Computed properties of HfTaSi4 (P2/c)

This crystal was derived from HfTiSi4 (P2/c; itself made from TiSi2 by substitution) by replacing Ti by Ta.

How was it computed?
The geometry is from PBEsol (VASP, 450 eV cutoff) under symmetry constraints. Values from the machine-learned potential MACE-MPA-0 follow a separate relaxation.

Computing times, on virtual CPUs of a shared server
Method | k-points | One run
PBEsol (VASP) | 7×4×7 | 3.2 min on 2 CPUs
MACE-MPA-0 | n/a | under 1 s on 1 CPU
One run is the wall time to compute the 12-atom cell from scratch, at fixed geometry with those k-points, plus any analysis of its bands, orbitals and charges, which differs between methods.

The density of states is a broadened average over interpolated bands, and can be 20% or more from the value at the Fermi level itself.

Where are the atoms?
The crystal is monoclinic (P2/c). Its primitive cell in POSCAR format:
HfTaSi4
1.0
4.8645 0 0.0081
0 8.7157 0
-2.4064 0 4.2368
Si Ta Hf
8 2 2
Direct
0.3446 0.1276 0.4045
0.6554 0.1276 0.0955
0.8428 0.3776 0.4052
0.1572 0.3776 0.0948
0.8428 0.6224 0.9052
0.1572 0.6224 0.5948
0.3446 0.8724 0.9045
0.6554 0.8724 0.5955
0.5 0.6238 0.25
0.5 0.3762 0.75
0 0.1268 0.75
0 0.8732 0.25

What does the calculation predict?
Formation energy (eV/atom): PBEsol gives −0.586, MACE-MPA-0 gives −0.447
Volume per atom (Å³): PBEsol gives 14.98, MACE-MPA-0 gives 15.25
Bulk modulus (GPa): MACE-MPA-0 gives 184
Density of states within 0.4 eV of E_F (states/eV per atom): PBEsol gives 0.25

It has no band gap in PBEsol, and the states at the Fermi level are mainly Ta d, Hf d and Si p.

What is known of its stability?
At 0 K, MACE-MPA-0 finds no imaginary vibration in a supercell of 48 atoms.